Relaxed structures: Ba2InO4

In Ba2InO4, every In atom was replaced by Al or Ga. Each began in the structure of Ba2InO4, and the atoms and the lattice relaxed within its symmetry.

Ba2InO4 (I4/mmm), relaxed in PBEsol (our DFT code):
{"group": "I4/mmm", "cell": {"a": 4.208, "c": 13.101}, "sites": [["Ba", "4e", 0, 0, 0.3564], ["In", "2a", 0, 0, 0], ["O", "4c", 0, 0.5, 0], ["O", "4e", 0, 0, 0.1641]]}

Ba2InO4 (I4/mmm), relaxed in SCAN+rVV10 (VASP):
{"group": "I4/mmm", "cell": {"a": 4.204, "c": 13.223}, "sites": [["Ba", "4e", 0, 0, 0.3559], ["In", "2a", 0, 0, 0], ["O", "4c", 0, 0.5, 0], ["O", "4e", 0, 0, 0.1627]]}

Ba2InO4 (I4/mmm), relaxed in r2SCAN+D4 (our DFT code):
{"group": "I4/mmm", "cell": {"a": 4.213, "c": 13.241}, "sites": [["Ba", "4e", 0, 0, 0.3561], ["In", "2a", 0, 0, 0], ["O", "4c", 0, 0.5, 0], ["O", "4e", 0, 0, 0.1625]]}

Ba2InO4 (I4/mmm), relaxed in HSE06 (our DFT code):
{"group": "I4/mmm", "cell": {"a": 4.22, "c": 13.199}, "sites": [["Ba", "4e", 0, 0, 0.3566], ["In", "2a", 0, 0, 0], ["O", "4c", 0, 0.5, 0], ["O", "4e", 0, 0, 0.1619]]}

Ba2AlO4 (I4/mmm), relaxed in PBEsol (our DFT code):
{"group": "I4/mmm", "cell": {"a": 3.91, "c": 13.073}, "sites": [["Al", "2a", 0, 0, 0], ["Ba", "4e", 0, 0, 0.3573], ["O", "4c", 0, 0.5, 0], ["O", "4e", 0, 0, 0.1474]]}

Ba2AlO4 (I4/mmm), relaxed in SCAN+rVV10 (VASP):
{"group": "I4/mmm", "cell": {"a": 3.92, "c": 13.127}, "sites": [["Al", "2a", 0, 0, 0], ["Ba", "4e", 0, 0, 0.3564], ["O", "4c", 0, 0.5, 0], ["O", "4e", 0, 0, 0.1457]]}

Ba2AlO4 (I4/mmm), relaxed in r2SCAN+D4 (our DFT code):
{"group": "I4/mmm", "cell": {"a": 3.931, "c": 13.149}, "sites": [["Al", "2a", 0, 0, 0], ["Ba", "4e", 0, 0, 0.3569], ["O", "4c", 0, 0.5, 0], ["O", "4e", 0, 0, 0.1457]]}

Ba2AlO4 (I4/mmm), relaxed in HSE06 (our DFT code):
{"group": "I4/mmm", "cell": {"a": 3.949, "c": 13.082}, "sites": [["Al", "2a", 0, 0, 0], ["Ba", "4e", 0, 0, 0.3582], ["O", "4c", 0, 0.5, 0], ["O", "4e", 0, 0, 0.145]]}

Ba2GaO4 (I4/mmm), relaxed in PBEsol (our DFT code):
{"group": "I4/mmm", "cell": {"a": 4.001, "c": 13.066}, "sites": [["Ba", "4e", 0, 0, 0.3579], ["Ga", "2a", 0, 0, 0], ["O", "4c", 0, 0.5, 0], ["O", "4e", 0, 0, 0.1534]]}

Ba2GaO4 (I4/mmm), relaxed in SCAN+rVV10 (VASP):
{"group": "I4/mmm", "cell": {"a": 4.005, "c": 13.173}, "sites": [["Ba", "4e", 0, 0, 0.3573], ["Ga", "2a", 0, 0, 0], ["O", "4c", 0, 0.5, 0], ["O", "4e", 0, 0, 0.1522]]}

Ba2GaO4 (I4/mmm), relaxed in r2SCAN+D4 (our DFT code):
{"group": "I4/mmm", "cell": {"a": 4.014, "c": 13.166}, "sites": [["Ba", "4e", 0, 0, 0.3576], ["Ga", "2a", 0, 0, 0], ["O", "4c", 0, 0.5, 0], ["O", "4e", 0, 0, 0.1518]]}

Ba2GaO4 (I4/mmm), relaxed in HSE06 (our DFT code):
{"group": "I4/mmm", "cell": {"a": 4.04, "c": 13.075}, "sites": [["Ba", "4e", 0, 0, 0.3585], ["Ga", "2a", 0, 0, 0], ["O", "4c", 0, 0.5, 0], ["O", "4e", 0, 0, 0.1514]]}

Ba2AlO4 (I4/mmm), held on the lattice of Ba2InO4, relaxed in r2SCAN (our DFT code):
{"group": "I4/mmm", "cell": {"a": 4.223, "c": 13.272}, "sites": [["Al", "2a", 0, 0, 0], ["Ba", "4e", 0, 0, 0.3631], ["O", "4c", 0, 0.5, 0], ["O", "4e", 0, 0, 0.1403]]}

Ba2AlO4 (I4/mmm), held on the lattice of Ba2InO4, relaxed in PBEsol (our DFT code):
{"group": "I4/mmm", "cell": {"a": 4.208, "c": 13.101}, "sites": [["Al", "2a", 0, 0, 0], ["Ba", "4e", 0, 0, 0.3629], ["O", "4c", 0, 0.5, 0], ["O", "4e", 0, 0, 0.1428]]}

Ba2AlO4 (I4/mmm), held on the lattice of Ba2InO4, relaxed in SCAN+rVV10 (VASP):
{"group": "I4/mmm", "cell": {"a": 4.204, "c": 13.222}, "sites": [["Al", "2a", 0, 0, 0], ["Ba", "4e", 0, 0, 0.3623], ["O", "4c", 0, 0.5, 0], ["O", "4e", 0, 0, 0.1412]]}

Ba2AlO4 (I4/mmm), held on the lattice of Ba2InO4, relaxed in r2SCAN+D4 (our DFT code):
{"group": "I4/mmm", "cell": {"a": 4.213, "c": 13.24}, "sites": [["Al", "2a", 0, 0, 0], ["Ba", "4e", 0, 0, 0.3626], ["O", "4c", 0, 0.5, 0], ["O", "4e", 0, 0, 0.1409]]}

Ba2AlO4 (I4/mmm), held on the lattice of Ba2InO4, relaxed in HSE06 (our DFT code):
{"group": "I4/mmm", "cell": {"a": 4.22, "c": 13.202}, "sites": [["Al", "2a", 0, 0, 0], ["Ba", "4e", 0, 0, 0.3633], ["O", "4c", 0, 0.5, 0], ["O", "4e", 0, 0, 0.1403]]}
